Computed properties of Ir5CoNi2 (I4/mmm)

This crystal was modelled from Rh5CoNi2 (I4/mmm) by replacing Rh by Ir.

r2SCAN: meta-GGA DFT (VASP), gave the structure
PBEsol: plane-wave DFT (VASP), relaxed for itself
PET-OMat-S: machine-learned potential, relaxed for itself

Computing times, on virtual CPUs of a shared Intel Xeon server
Method | k-points | One run
r2SCAN (VASP) | 10×10×10 | not given
PBEsol (VASP) | 10×10×10 | not given
PET-OMat-S | n/a | under 1 s on 1 CPU
PBEsol+DMFT (w2dynamics) | 10×10×10 | 14 min on 8 CPUs
One run is the wall time to compute the 8-atom cell from scratch, at fixed geometry with those k-points, plus any analysis of its bands, orbitals and charges, which differs between methods. DMFT's k-points and times are for primitive cells, which can have fewer atoms, and one run covers its bands and all the iterations of its loop.

r2SCAN tends to overstate a metal's moments. Bulk Ir5CoNi2 was computed with parallel spins. At its relaxed geometry under PBEsol, the lower of two antiparallel starts ends within 15 meV per magnetic atom, so the true order is left open. That test may not hold for r2SCAN, which finds much larger moments.

data_Ir5CoNi2
_symmetry_space_group_name_H-M 'I4/mmm'
_symmetry_Int_Tables_number 139
_cell_length_a 5.33
_cell_length_b 5.33
_cell_length_c 7.478
_cell_angle_alpha 90
_cell_angle_beta 90
_cell_angle_gamma 90
loop_
_atom_site_label
_atom_site_fract_x
_atom_site_fract_y
_atom_site_fract_z
Co1 0 0 0
Ni1 0 0.5 0
Ir1 0 0 0.5
Ir2 0.25 0.25 0.25

At 0 K, PET-OMat-S finds no imaginary vibration in a supercell of 64 atoms. In r2SCAN it is unstable against its elements.

Property | Method and value
Formation energy (eV/atom) | r2SCAN gives 0.058, PBEsol gives 0.098, PET-OMat-S gives 0.073
Spin moment per atom (μB) | r2SCAN gives 0.84, PBEsol gives 0.39
Volume per atom (Å³) | r2SCAN gives 13.27, PBEsol gives 12.89, PET-OMat-S gives 13.35
Bulk modulus (GPa) | PET-OMat-S gives 268

It has no band gap in r2SCAN, and the states at the Fermi level are mainly Ir d and Ni d. RPA@PBEsol in the program VASP has no result, as its orbitals don't keep the cell's spin state. Dynamical mean-field theory (PBEsol+DMFT in w2dynamics; U = 7.3 eV and J = 0.88 eV on Co d; U = 8.5 eV and J = 0.93 eV on Ni d) describes the paramagnet at 600 K. Such results depend on U and J. The paramagnet is a Fermi liquid. It has a mass enhancement of 1.4 and unscreened d moments of up to 0.8 μB.